Monoclinic Ag3In2GaO6 from first principles

Ag3In2GaO6 was derived from AgInO2 (R-3m) by replacing 33.3% of the In by Ga in an ordered pattern.

The geometry is from HSE06 (our DFT code, 420 eV cutoff) under symmetry constraints. Values from r2SCAN (our DFT code), the machine-learned potential MACE-MPA-0 and OFR2 (VASP) follow a separate relaxation.

Computing times, on virtual CPUs of a shared AMD EPYC server
Method | k-points | One run
HSE06 (our DFT code) | 6×6×4 | 73 s on 4 CPUs
r2SCAN (our DFT code) | 6×6×4 | 63 s on 1 CPU
OFR2 (VASP) | 6×6×4 | not given
r2SCAN+D4 (our DFT code) | 6×6×4 | 47 s on 1 CPU
RS-DDH (VASP) | 3×3×3 | not given
MACE-MPA-0 | n/a | under 1 s on 1 CPU
One run is the wall time to compute the 12-atom cell from scratch, at fixed geometry with those k-points, plus any analysis of its bands, orbitals and charges, which differs between methods. One run of RS-DDH (VASP) leaves out the run for its permittivity.

OFR2 is an orbital-free form of r2SCAN, made for metals, which takes the density's Laplacian in place of the kinetic energy density. OFR2 typically makes a semiconductor's gap 1.0 eV too narrow.

data_Ag3In2GaO6
_symmetry_space_group_name_H-M 'C2/m'
_symmetry_Int_Tables_number 12
_cell_length_a 5.531
_cell_length_b 9.586
_cell_length_c 6.521
_cell_angle_alpha 90
_cell_angle_beta 106.45
_cell_angle_gamma 90
loop_
_atom_site_label
_atom_site_fract_x
_atom_site_fract_y
_atom_site_fract_z
O1 0.1002 0.344 0.3335
O2 0.1326 0 0.3333
Ag1 0 0 0
Ag2 0 0.3408 0
Ga1 0 0.5 0.5
In1 0 0.1667 0.5

In has 6 O at 2.17 Å; Ga has 6 O at 2.02 Å.

Band gap (eV): HSE06 gives 1.72, r2SCAN gives 0.82, OFR2 gives 0.43
Formation energy (eV/atom): HSE06 gives −1.129, r2SCAN gives −1.290, MACE-MPA-0 gives −1.237, OFR2 gives −1.208
Volume per atom (Å³): HSE06 gives 13.82, r2SCAN gives 13.76, MACE-MPA-0 gives 14.45, OFR2 gives 13.70
Bulk modulus (GPa): MACE-MPA-0 gives 109
Harmonic-mean electron mass (m_e): r2SCAN gives 0.319, OFR2 gives 0.298
Shear modulus (GPa): MACE-MPA-0 gives 38

In HSE06 the gap is indirect.

At 0 K, HSE06 finds no imaginary vibration at the zone centre. Its HSE06 energy of mixing from AgInO2 and AgGaO2 in the R-3m structure is +14 meV/atom.